Relaxed structures: In4AlP2As3

In In4AlP2As3, every In atom was replaced by Ga or Sb. Each began in the structure of In4AlP2As3, and the atoms and the lattice relaxed within its symmetry.

Sb4AlP2As3 (I-4m2), held on the lattice of In4AlP2As3, relaxed in PBEsol:
{"group": "I-4m2", "cell": {"a": 4.186, "c": 29.555}, "sites": [["Al", "2d", 0, 0.5, 0.75], ["As", "2b", 0, 0, 0.5], ["As", "4e", 0, 0, 0.2887], ["P", "4e", 0, 0, 0.1094], ["Sb", "4f", 0, 0.5, 0.1562], ["Sb", "4f", 0, 0.5, 0.5588]]}
